Relaxed structures: Sn2GeSiO8

Biaxial strain was applied to Sn2GeSiO8 in the (110) plane. Positive strain is tensile. The atoms and the rest of the lattice relaxed, so that the only stress is the imposed one.

Sn2GeSiO8 (I-4), relaxed in PBEsol (VASP):
{"group": "I-4", "cell": {"a": 4.757, "c": 10.696}, "sites": [["Ge", "2a", 0, 0, 0], ["O", "8g", 0.1755, 0.2514, 0.3282], ["O", "8g", 0.1756, 0.7243, 0.9191], ["Si", "2c", 0, 0.5, 0.25], ["Sn", "2b", 0, 0, 0.5], ["Sn", "2d", 0, 0.5, 0.75]]}

Sn2GeSiO8 (I-4), -0.8% biaxial strain in the (110) plane, relaxed in PBEsol (VASP):
{"group": "C2", "cell": {"a": 6.674, "b": 10.61, "c": 4.753, "beta": 134.49}, "sites": [["Ge", "2a", 0, 0.9974, 0], ["O", "4c", 0.1739, 0.6717, 0.4249], ["O", "4c", 0.1742, 0.0813, 0.8988], ["O", "4c", 0.2238, 0.4184, 0.5479], ["O", "4c", 0.2481, 0.8293, 0.9238], ["Si", "2b", 0, 0.7518, 0.5], ["Sn", "2a", 0, 0.4997, 0], ["Sn", "2b", 0, 0.2498, 0.5]]}

Sn2GeSiO8 (I-4), +0.8% biaxial strain in the (110) plane, relaxed in PBEsol (VASP):
{"group": "C2", "cell": {"a": 6.676, "b": 10.781, "c": 4.758, "beta": 134.55}, "sites": [["Ge", "2a", 0, 0.9982, 0], ["O", "4c", 0.1766, 0.9193, 0.452], ["O", "4c", 0.1766, 0.3281, 0.925], ["O", "4c", 0.2244, 0.5803, 0.9005], ["O", "4c", 0.2483, 0.173, 0.5722], ["Si", "2b", 0, 0.2517, 0.5], ["Sn", "2a", 0, 0.4987, 0], ["Sn", "2b", 0, 0.75, 0.5]]}

Sn2GeSiO8 (I-4), +1.6% biaxial strain in the (110) plane, relaxed in PBEsol (VASP):
{"group": "C2", "cell": {"a": 6.626, "b": 10.867, "c": 4.754, "beta": 134.04}, "sites": [["Ge", "2a", 0, 0.9974, 0], ["O", "4c", 0.177, 0.9196, 0.4514], ["O", "4c", 0.1774, 0.3281, 0.9258], ["O", "4c", 0.224, 0.5795, 0.9017], ["O", "4c", 0.2472, 0.1743, 0.5695], ["Si", "2b", 0, 0.2534, 0.5], ["Sn", "2a", 0, 0.496, 0], ["Sn", "2b", 0, 0.7501, 0.5]]}

Sn2GeSiO8 (I-4), +1.6% biaxial strain in the (110) plane, other dimensions held, relaxed in PBEsol (VASP):
{"group": "C2", "cell": {"a": 6.728, "b": 10.867, "c": 4.795, "beta": 134.55}, "sites": [["Ge", "2a", 0, 0.9985, 0], ["O", "4c", 0.1763, 0.9202, 0.4515], ["O", "4c", 0.1765, 0.3273, 0.9247], ["O", "4c", 0.2241, 0.5794, 0.9008], ["O", "4c", 0.2478, 0.1741, 0.5711], ["Si", "2b", 0, 0.2518, 0.5], ["Sn", "2a", 0, 0.498, 0], ["Sn", "2b", 0, 0.75, 0.5]]}
